Relaxed structures: V4Mo3

In V4Mo3, one V atom in 16 (site 1 of 2) was replaced by Ti or Mn. All runs used one cell of 28 atoms, in which the atoms and the lattice relaxed.

V4Mo3 (R-3m), relaxed in HSE06:
{"group": "R-3m", "cell": {"a": 4.181, "c": 19.357}, "sites": [["Mo", "3a", 0, 0, 0], ["Mo", "6c", 0, 0, 0.4296], ["V", "6c", 0, 0, 0.142], ["V", "6c", 0, 0, 0.2855]]}

Ti substituting for V (site 1 of 2) in V4Mo3 (R-3m), 1 in 16, relaxed in r2SCAN:
{"group": "R3m", "cell": {"a": 8.604, "c": 18.688}, "sites": [["Mo", "3a", 0, 0, 0.4299], ["Mo", "3a", 0, 0, 0.5706], ["Mo", "3a", 0, 0, 0.9979], ["Mo", "9b", 0.0011, 0.5005, 0.9998], ["Mo", "9b", 0.0044, 0.5022, 0.4295], ["Mo", "9b", 0.167, 0.334, 0.903], ["Ti", "3a", 0, 0, 0.1409], ["V", "3a", 0, 0, 0.2874], ["V", "3a", 0, 0, 0.7149], ["V", "3a", 0, 0, 0.8599], ["V", "9b", 0.0005, 0.5002, 0.2859], ["V", "9b", 0.0005, 0.5003, 0.7141], ["V", "9b", 0.0006, 0.5003, 0.1411], ["V", "9b", 0.1692, 0.3385, 0.1927]]}

Ti substituting for V (site 1 of 2) in V4Mo3 (R-3m), 1 in 16, relaxed in PBEsol:
{"group": "R3m", "cell": {"a": 8.545, "c": 18.536}, "sites": [["Mo", "3a", 0, 0, 0.4296], ["Mo", "3a", 0, 0, 0.5706], ["Mo", "3a", 0, 0, 0.9981], ["Mo", "9b", 0.0008, 0.5004, 0.9998], ["Mo", "9b", 0.0039, 0.502, 0.4294], ["Mo", "9b", 0.1668, 0.3336, 0.9033], ["Ti", "3a", 0, 0, 0.1413], ["V", "3a", 0, 0, 0.2872], ["V", "3a", 0, 0, 0.7149], ["V", "3a", 0, 0, 0.8595], ["V", "9b", 0.0004, 0.5002, 0.7142], ["V", "9b", 0.0004, 0.5002, 0.2858], ["V", "9b", 0.0005, 0.5003, 0.1413], ["V", "9b", 0.1689, 0.3379, 0.1925]]}

Ti substituting for V (site 1 of 2) in V4Mo3 (R-3m), 1 in 16, relaxed in HSE06:
{"group": "R3m", "cell": {"a": 8.39, "c": 19.385}, "sites": [["Mo", "3a", 0, 0, 0.4288], ["Mo", "3a", 0, 0, 0.5709], ["Mo", "3a", 0, 0, 0.9992], ["Mo", "9b", 0.0002, 0.5001, 0.5702], ["Mo", "9b", 0.0011, 0.5006, 0.9996], ["Mo", "9b", 0.0062, 0.5031, 0.4291], ["Ti", "3a", 0, 0, 0.1417], ["V", "3a", 0, 0, 0.2861], ["V", "3a", 0, 0, 0.7154], ["V", "3a", 0, 0, 0.8592], ["V", "9b", 0.0001, 0.5001, 0.7142], ["V", "9b", 0.0003, 0.5001, 0.286], ["V", "9b", 0.0013, 0.5006, 0.1421], ["V", "9b", 0.1704, 0.3409, 0.1918]]}

Mn substituting for V (site 1 of 2) in V4Mo3 (R-3m), 1 in 16, relaxed in r2SCAN:
{"group": "R3m", "cell": {"a": 8.55, "c": 18.658}, "sites": [["Mn", "3a", 0, 0, 0.1429], ["Mo", "3a", 0, 0, 0.0019], ["Mo", "3a", 0, 0, 0.4304], ["Mo", "3a", 0, 0, 0.5695], ["Mo", "9b", 0.0006, 0.5003, 0.5704], ["Mo", "9b", 0.1671, 0.3341, 0.3336], ["Mo", "9b", 0.1685, 0.3371, 0.7636], ["V", "3a", 0, 0, 0.285], ["V", "3a", 0, 0, 0.7134], ["V", "3a", 0, 0, 0.8573], ["V", "9b", 0.0002, 0.5001, 0.7145], ["V", "9b", 0.005, 0.5025, 0.8586], ["V", "9b", 0.1673, 0.3346, 0.6184], ["V", "9b", 0.1673, 0.3347, 0.4741]]}

Mn substituting for V (site 1 of 2) in V4Mo3 (R-3m), 1 in 16, relaxed in PBEsol:
{"group": "R3m", "cell": {"a": 8.496, "c": 18.511}, "sites": [["Mn", "3a", 0, 0, 0.1428], ["Mo", "3a", 0, 0, 0.0016], ["Mo", "3a", 0, 0, 0.4303], ["Mo", "3a", 0, 0, 0.5699], ["Mo", "9b", 0.0002, 0.5001, 0.5704], ["Mo", "9b", 0.167, 0.334, 0.3336], ["Mo", "9b", 0.1683, 0.3367, 0.7633], ["V", "3a", 0, 0, 0.2851], ["V", "3a", 0, 0, 0.7136], ["V", "3a", 0, 0, 0.8572], ["V", "9b", 0.0004, 0.5002, 0.7146], ["V", "9b", 0.0042, 0.5021, 0.8584], ["V", "9b", 0.1672, 0.3344, 0.6183], ["V", "9b", 0.1673, 0.3345, 0.4744]]}

Mn substituting for V (site 1 of 2) in V4Mo3 (R-3m), 1 in 16, relaxed in HSE06:
{"group": "R3m", "cell": {"a": 8.463, "c": 18.754}, "sites": [["Mn", "3a", 0, 0, 0.1432], ["Mo", "3a", 0, 0, 0.0026], ["Mo", "3a", 0, 0, 0.4309], ["Mo", "3a", 0, 0, 0.5693], ["Mo", "9b", 0.0014, 0.5007, 0.5705], ["Mo", "9b", 0.1671, 0.3343, 0.3337], ["Mo", "9b", 0.1688, 0.3376, 0.7638], ["V", "3a", 0, 0, 0.285], ["V", "3a", 0, 0, 0.7129], ["V", "3a", 0, 0, 0.8567], ["V", "9b", 0.0063, 0.5032, 0.8584], ["V", "9b", 0.1669, 0.3337, 0.0478], ["V", "9b", 0.1674, 0.3348, 0.6181], ["V", "9b", 0.1676, 0.3352, 0.4741]]}
